Relaxed structures: VNi5

In VNi5, every Ni atom was replaced by Fe, Co, Cu or Ru. Each began in the structure of VNi5, and the atoms and the lattice relaxed within its symmetry.

VNi5 (Cmmm), relaxed in PBEsol:
{"group": "Cmmm", "cell": {"a": 3.489, "b": 10.385, "c": 3.517}, "sites": [["Ni", "2c", 0, 0.5, 0.5], ["Ni", "4i", 0, 0.3369, 0], ["Ni", "4j", 0, 0.1668, 0.5], ["V", "2a", 0, 0, 0]]}

VFe5 (Cmmm), spin-polarized, unstable to distortion according to a learned potential, relaxed in PBEsol:
{"group": "Cmmm", "cell": {"a": 3.444, "b": 10.524, "c": 3.454}, "sites": [["Fe", "2c", 0, 0.5, 0.5], ["Fe", "4i", 0, 0.3262, 0], ["Fe", "4j", 0, 0.173, 0.5], ["V", "2a", 0, 0, 0]]}

VCu5 (Cmmm), spin-polarized, not the ground state, relaxed in PBEsol:
{"group": "Cmmm", "cell": {"a": 3.697, "b": 10.667, "c": 3.601}, "sites": [["Cu", "2c", 0, 0.5, 0.5], ["Cu", "4i", 0, 0.3326, 0], ["Cu", "4j", 0, 0.169, 0.5], ["V", "2a", 0, 0, 0]]}

VCu5 (Cmmm), spin-polarized, not the ground state, relaxed in r2SCAN:
{"group": "Cmmm", "cell": {"a": 3.727, "b": 10.698, "c": 3.648}, "sites": [["Cu", "2c", 0, 0.5, 0.5], ["Cu", "4i", 0, 0.3317, 0], ["Cu", "4j", 0, 0.1706, 0.5], ["V", "2a", 0, 0, 0]]}

VRu5 (Cmmm), relaxed in HISS:
{"group": "Cmmm", "cell": {"a": 3.734, "b": 11.439, "c": 3.686}, "sites": [["Ru", "2c", 0, 0.5, 0.5], ["Ru", "4i", 0, 0.327, 0], ["Ru", "4j", 0, 0.1676, 0.5], ["V", "2a", 0, 0, 0]]}

VRu5 (Cmmm), relaxed in HSE06:
{"group": "Cmmm", "cell": {"a": 3.741, "b": 11.463, "c": 3.713}, "sites": [["Ru", "2c", 0, 0.5, 0.5], ["Ru", "4i", 0, 0.3284, 0], ["Ru", "4j", 0, 0.1676, 0.5], ["V", "2a", 0, 0, 0]]}

VRu5 (Cmmm), held on the lattice of VNi5, relaxed in PBEsol:
{"group": "Cmmm", "cell": {"a": 3.489, "b": 10.385, "c": 3.517}, "sites": [["Ru", "2c", 0, 0.5, 0.5], ["Ru", "4i", 0, 0.3338, 0], ["Ru", "4j", 0, 0.1652, 0.5], ["V", "2a", 0, 0, 0]]}

VRu5 (Cmmm), held on the lattice of VNi5, relaxed in r2SCAN:
{"group": "Cmmm", "cell": {"a": 3.498, "b": 10.401, "c": 3.531}, "sites": [["Ru", "2c", 0, 0.5, 0.5], ["Ru", "4i", 0, 0.3337, 0], ["Ru", "4j", 0, 0.1653, 0.5], ["V", "2a", 0, 0, 0]]}

VRu5 (Cmmm), held on the lattice of VNi5, relaxed in HISS:
{"group": "Cmmm", "cell": {"a": 3.5, "b": 10.265, "c": 3.512}, "sites": [["Ru", "2c", 0, 0.5, 0.5], ["Ru", "4i", 0, 0.3327, 0], ["Ru", "4j", 0, 0.1657, 0.5], ["V", "2a", 0, 0, 0]]}

VRu5 (Cmmm), held on the lattice of VNi5, relaxed in HSE06:
{"group": "Cmmm", "cell": {"a": 3.506, "b": 10.353, "c": 3.528}, "sites": [["Ru", "2c", 0, 0.5, 0.5], ["Ru", "4i", 0, 0.3331, 0], ["Ru", "4j", 0, 0.1656, 0.5], ["V", "2a", 0, 0, 0]]}
